Relaxed structures: HfTaTi2Se8

Sheets with different numbers of (100) layers were taken from layered HfTaTi2Se8, stacked as in the bulk. Indices refer to the conventional cell of the ordered crystal (Cm). Each sheet stands free in vacuum, and its atoms and in-plane lattice relaxed.

HfTaTi2Se8 (Cm), relaxed in rVV10:
{"group": "Cm", "cell": {"a": 13.863, "b": 3.626, "c": 12.571, "beta": 116.97}, "sites": [["Hf", "2a", 0.4991, 0.5, 0.9955], ["Se", "2a", 0.1262, 0, 0.7274], ["Se", "2a", 0.1281, 0.5, 0.4838], ["Se", "2a", 0.1298, 0, 0.2366], ["Se", "2a", 0.1303, 0.5, 0.975], ["Se", "2a", 0.3697, 0, 0.0239], ["Se", "2a", 0.3705, 0.5, 0.2722], ["Se", "2a", 0.3719, 0.5, 0.7617], ["Se", "2a", 0.3737, 0, 0.518], ["Ta", "2a", 0.001, 0.5, 0.258], ["Ti", "2a", 0.0004, 0, 0.5044], ["Ti", "2a", 0.4993, 0, 0.7435]]}

A sheet of HfTaTi2Se8 (Cm), 1 layer, relaxed in r2SCAN+D3(BJ):
12
Lattice="3.5885 0 0 0 12.4346 0 0 0 16.22" pbc="T T F"
Se 1.794 1.117 6.526
Se 0 10.263 6.548
Se 0 4.186 6.554
Se 1.794 7.217 6.58
Ta 1.794 3.202 8.131
Ti 0 6.274 8.118
Ti 1.794 9.251 8.095
Hf 0 12.379 8.093
Se 0 8.268 9.637
Se 0 2.134 9.683
Se 1.794 5.224 9.67
Se 1.794 11.312 9.689

A sheet of HfTaTi2Se8 (Cm), 1 layer, relaxed in rVV10:
12
Lattice="3.6228 0 0 0 12.5574 0 0 0 16.22" pbc="T T F"
Se 1.811 1.129 6.495
Se 0 4.231 6.527
Se 1.811 7.287 6.549
Se 0 10.361 6.511
Ta 1.811 3.24 8.141
Ti 0 6.34 8.12
Ti 1.811 9.338 8.09
Hf 0 12.496 8.085
Se 0 2.146 9.717
Se 1.811 5.283 9.706
Se 0 8.352 9.667
Se 1.811 11.419 9.716

A sheet of HfTaTi2Se8 (Cm), 2 layers, relaxed in r2SCAN+D3(BJ):
24
Lattice="3.585 0 0 0 12.4245 0 0 0 22.3974" pbc="T T F"
Se 1.793 1.122 6.514
Se 0 4.19 6.565
Se 1.793 7.204 6.61
Se 0 10.235 6.558
Ta 1.793 3.199 8.142
Ti 1.793 9.24 8.123
Hf 0 12.368 8.073
Ti 0 6.261 8.151
Se 0 2.118 9.68
Se 1.793 5.202 9.691
Se 0 8.259 9.664
Se 1.793 11.315 9.679
Se 1.793 1.071 12.706
Se 0 4.12 12.73
Se 1.793 7.171 12.729
Se 0 10.419 12.717
Ta 0 0.086 14.283
Ti 1.793 3.16 14.259
Ti 0 6.141 14.255
Hf 1.793 9.269 14.3
Se 0 2.12 15.815
Se 1.793 5.147 15.792
Se 0 8.187 15.881
Se 1.793 11.469 15.861

A sheet of HfTaTi2Se8 (Cm), 2 layers, relaxed in rVV10:
24
Lattice="3.6238 0 0 0 12.5608 0 0 0 22.3974" pbc="T T F"
Se 1.812 1.135 6.465
Se 0 4.239 6.519
Se 0 10.343 6.509
Se 1.812 7.283 6.564
Hf 0 12.498 8.047
Ta 1.812 3.241 8.132
Ti 0 6.334 8.137
Ti 1.812 9.336 8.107
Se 0 2.134 9.695
Se 1.812 5.264 9.711
Se 0 8.35 9.681
Se 1.812 11.437 9.69
Se 1.812 1.086 12.689
Se 0 4.166 12.712
Se 1.812 7.251 12.713
Se 0 10.531 12.703
Ta 0 0.092 14.301
Ti 1.812 3.198 14.275
Ti 0 6.205 14.268
Hf 1.812 9.37 14.318
Se 1.812 5.204 15.837
Se 0 2.148 15.862
Se 0 8.272 15.93
Se 1.812 11.593 15.91
